Relaxed structures: Nb3Mo3CuAl

Shear strain was applied to Nb3Mo3CuAl between [11-20] and [0001]. The strain is the decrease of the right angle between them, in hundredths of a radian. Indices refer to the conventional cell of the ordered crystal (R3). On the cubic axes of the simpler crystal in which Nb and Mo aren't told apart, [0001] is of the type <111> and [11-20] is of the type <110>. Only the atoms relaxed in the strained cells.

Nb3Mo3CuAl (R3), +1.2% shear strain between [11-20] and [0001], relaxed in PBEsol (GPAW):
8
Lattice="3.5522 2.8978 2.0409 0.0173 2.8766 -4.0818 -3.5176 2.8554 2.0409" pbc="T T T"
Mo 0.87 2.881 -2.548
Nb -0.891 4.31 -1.559
Al 0.012 2.149 0
Nb 1.827 4.321 -0.016
Cu 0.039 6.476 0
Mo -2.621 2.864 0.539
Nb -0.86 4.308 1.571
Mo 1.805 2.894 2.013

Nb3Mo3CuAl (R3), +2.4% shear strain between [11-20] and [0001], relaxed in PBEsol (GPAW):
8
Lattice="3.5694 2.919 2.0409 0.0345 2.8766 -4.0818 -3.5004 2.8342 2.0409" pbc="T T T"
Mo 0.888 2.882 -2.544
Nb -0.866 4.308 -1.563
Al 0.025 2.149 0
Nb 1.85 4.328 -0.016
Cu 0.079 6.476 0.001
Mo -2.606 2.848 0.54
Nb -0.832 4.304 1.571
Mo 1.824 2.909 2.012

Nb3Mo3CuAl (R3), +3.6% shear strain between [11-20] and [0001], relaxed in PBEsol (GPAW):
8
Lattice="3.5867 2.9402 2.0409 0.0518 2.8766 -4.0818 -3.4831 2.813 2.0409" pbc="T T T"
Mo 0.906 2.883 -2.541
Nb -0.84 4.306 -1.567
Al 0.037 2.149 0
Nb 1.874 4.336 -0.017
Cu 0.118 6.476 0.001
Mo -2.59 2.832 0.541
Nb -0.803 4.3 1.571
Mo 1.843 2.923 2.012
